Relaxed structures: ZrSe2

In a sheet of ZrSe2, every Se atom was replaced by S or Te. Each began in the structure of ZrSe2, and the atoms and the in-plane lattice relaxed within its symmetry.

A sheet of ZrS2, relaxed in PBEsol (ABINIT):
3
Lattice="-1.7622 3.0523 0 -1.7622 -3.0523 0 0 0 16.1903" pbc="T T F"
S -1.762 1.017 6.528
Zr -1.762 -1.017 8.095
S -1.762 1.017 9.662

A sheet of ZrTe2, relaxed in PBEsol (ABINIT):
3
Lattice="-1.9298 3.3426 0 -1.9298 -3.3426 0 0 0 16.6528" pbc="T T F"
Te -1.93 1.114 6.469
Zr -1.93 -1.114 8.326
Te -1.93 1.114 10.184

A sheet of ZrS2, held on the lattice of ZrSe2, relaxed in PBEsol (ABINIT):
3
Lattice="-1.8211 3.1542 0 -1.8211 -3.1542 0 0 0 16.3698" pbc="T T F"
S -1.821 1.051 6.649
Zr -1.821 -1.051 8.185
S -1.821 1.051 9.721
